Relaxed structures: HfZr2S6

In HfZr2S6, every Zr atom was replaced by Ti, Sn or Pt. Each began in the structure of HfZr2S6, and the atoms and the lattice relaxed within its symmetry.

HfZr2S6 (C2/m), relaxed in r2SCAN+D3(BJ) (VASP):
{"group": "C2/m", "cell": {"a": 13.295, "b": 3.654, "c": 8.616, "beta": 104.33}, "sites": [["Hf", "2a", 0, 0, 0], ["S", "4i", 0.028, 0, 0.3017], ["S", "4i", 0.1359, 0.5, 0.0267], ["S", "4i", 0.1951, 0.5, 0.6376], ["Zr", "4i", 0.1666, 0.5, 0.3323]]}

HfZr2S6 (C2/m), relaxed in rev-vdW-DF2 (VASP):
{"group": "C2/m", "cell": {"a": 13.225, "b": 3.641, "c": 8.577, "beta": 104.23}, "sites": [["Hf", "2a", 0, 0, 0], ["S", "4i", 0.0265, 0, 0.3037], ["S", "4i", 0.1377, 0.5, 0.0256], ["S", "4i", 0.1937, 0.5, 0.6392], ["Zr", "4i", 0.1666, 0.5, 0.3326]]}

HfTi2S6 (C2/m), relaxed in r2SCAN+D3(BJ) (VASP):
{"group": "C2/m", "cell": {"a": 12.987, "b": 3.487, "c": 8.335, "beta": 106.1}, "sites": [["Hf", "2a", 0, 0, 0], ["S", "4i", 0.0328, 0, 0.3127], ["S", "4i", 0.1432, 0.5, 0.0371], ["S", "4i", 0.198, 0.5, 0.6361], ["Ti", "4i", 0.1675, 0.5, 0.3392]]}

HfTi2S6 (C2/m), relaxed in rev-vdW-DF2 (VASP):
{"group": "C2/m", "cell": {"a": 12.922, "b": 3.477, "c": 8.295, "beta": 105.96}, "sites": [["Hf", "2a", 0, 0, 0], ["S", "4i", 0.0315, 0, 0.3147], ["S", "4i", 0.1451, 0.5, 0.0358], ["S", "4i", 0.1965, 0.5, 0.6378], ["Ti", "4i", 0.1677, 0.5, 0.3398]]}

HfSn2S6 (C2/m), relaxed in r2SCAN+D3(BJ) (VASP):
{"group": "C2/m", "cell": {"a": 13.391, "b": 3.641, "c": 8.757, "beta": 105.27}, "sites": [["Hf", "2a", 0, 0, 0], ["S", "4i", 0.0283, 0, 0.3021], ["S", "4i", 0.136, 0.5, 0.0284], ["S", "4i", 0.1961, 0.5, 0.6373], ["Sn", "4i", 0.166, 0.5, 0.3327]]}

HfSn2S6 (C2/m), relaxed in rev-vdW-DF2 (VASP):
{"group": "C2/m", "cell": {"a": 13.289, "b": 3.657, "c": 8.759, "beta": 104.56}, "sites": [["Hf", "2a", 0, 0, 0], ["S", "4i", 0.0255, 0, 0.3023], ["S", "4i", 0.1371, 0.5, 0.0253], ["S", "4i", 0.1939, 0.5, 0.6393], ["Sn", "4i", 0.1658, 0.5, 0.3321]]}

HfPt2S6 (C2/m), unstable to distortion according to a learned potential, relaxed in r2SCAN+D3(BJ) (VASP):
{"group": "C2/m", "cell": {"a": 12.794, "b": 3.563, "c": 8.601, "beta": 108.52}, "sites": [["Hf", "2a", 0, 0, 0], ["Pt", "4i", 0.1647, 0.5, 0.3326], ["S", "4i", 0.0337, 0, 0.3077], ["S", "4i", 0.1454, 0.5, 0.0418], ["S", "4i", 0.2044, 0.5, 0.6206]]}

HfPt2S6 (C2/m), unstable to distortion according to a learned potential, relaxed in rev-vdW-DF2 (VASP):
{"group": "C2/m", "cell": {"a": 12.773, "b": 3.578, "c": 8.599, "beta": 108.63}, "sites": [["Hf", "2a", 0, 0, 0], ["Pt", "4i", 0.1638, 0.5, 0.3314], ["S", "4i", 0.032, 0, 0.3086], ["S", "4i", 0.1463, 0.5, 0.0395], ["S", "4i", 0.204, 0.5, 0.6216]]}

HfTi2S6 (C2/m), held on the lattice of HfZr2S6, relaxed in r2SCAN+D3(BJ) (VASP):
{"group": "C2/m", "cell": {"a": 13.296, "b": 3.654, "c": 8.617, "beta": 104.34}, "sites": [["Hf", "2a", 0, 0, 0], ["S", "4i", 0.0375, 0, 0.3078], ["S", "4i", 0.1374, 0.5, 0.0424], ["S", "4i", 0.203, 0.5, 0.6308], ["Ti", "4i", 0.1665, 0.5, 0.3408]]}

HfTi2S6 (C2/m), held on the lattice of HfZr2S6, relaxed in rev-vdW-DF2 (VASP):
{"group": "C2/m", "cell": {"a": 13.225, "b": 3.641, "c": 8.577, "beta": 104.23}, "sites": [["Hf", "2a", 0, 0, 0], ["S", "4i", 0.0362, 0, 0.3097], ["S", "4i", 0.1393, 0.5, 0.0415], ["S", "4i", 0.2015, 0.5, 0.6325], ["Ti", "4i", 0.1664, 0.5, 0.342]]}
